Crystal record: TaRuN2 (Pmma)

TaRuN2 was derived from TaMoN2 (Pmma; itself made from MoN by substitution) by replacing Mo by Ru.

Our DFT code relaxed the cell in PBEsol, with our DFT code's soft PAW datasets, plane waves to 420 eV, Gaussian smearing of 0.1 eV. That geometry also served for the hybrid HSE06 (our DFT code) and the hybrid HSE12+SOC (our DFT code).

Computing times, on virtual CPUs of a shared AMD EPYC server
Method | k-points | One run
PBEsol (our DFT code) | 6×12×7 | 30 s on 1 CPU
r2SCAN (our DFT code) | 6×12×7 | 41 s on 1 CPU
mBEEF (VASP) | 6×12×7 | not given
HSE06 (our DFT code) | 5×10×6 | 64 s on 2 CPUs
HSE12+SOC (our DFT code) | 5×10×6 | 2.2 min on 12 CPUs
One run is the wall time to compute the 8-atom cell from scratch, at fixed geometry with those k-points, plus any analysis of its bands, orbitals and charges, which differs between methods.

A machine-learned potential finds that this structure, once disturbed, distorts and gains at least 9 meV per atom. HSE06 tends to make a metal's bands too wide and its moments too large, so a GGA is often nearer to measurement. HSE12+SOC tends to make a metal's bands too wide and its moments too large, so a GGA is often nearer to measurement. HSE12 is a refit of the screened hybrid HSE06, with more exact exchange. The density of states is a broadened average over interpolated bands, and can be 20% or more from the value at the Fermi level itself.

data_TaRuN2
_symmetry_space_group_name_H-M 'Pmma'
_symmetry_Int_Tables_number 51
_cell_length_a 5.745
_cell_length_b 2.867
_cell_length_c 4.862
_cell_angle_alpha 90
_cell_angle_beta 90
_cell_angle_gamma 90
loop_
_atom_site_label
_atom_site_fract_x
_atom_site_fract_y
_atom_site_fract_z
N1 0.25 0.5 0.1553
N2 0.25 0 0.6649
Ru1 0 0.5 0.5
Ta1 0 0 0

At 0 K, PBEsol finds no imaginary vibration at the zone centre, though the machine-learned potential MACE-MPA-0 finds it unstable, with imaginary vibration at the zone centre (down to 31i cm⁻¹).

Property | Method and value
Formation energy (eV/atom) | PBEsol gives −0.436
Volume per atom (Å³) | PBEsol gives 10.01
Bulk modulus (GPa) | PBEsol gives 345
Density of states at E_F (states/eV per atom) | PBEsol gives 0.56, HSE06 gives 0.25, HSE12+SOC gives 0.20

It has no band gap in PBEsol, and the states at the Fermi level are mainly Ru d and Ta d. It has none in HSE06 or HSE12+SOC either. In ABINIT, PBEsol gives a formation energy of −0.477 eV/atom. Local-orbital PBEsol in the program SIESTA disagrees on the formation energy, giving −0.670 eV/atom.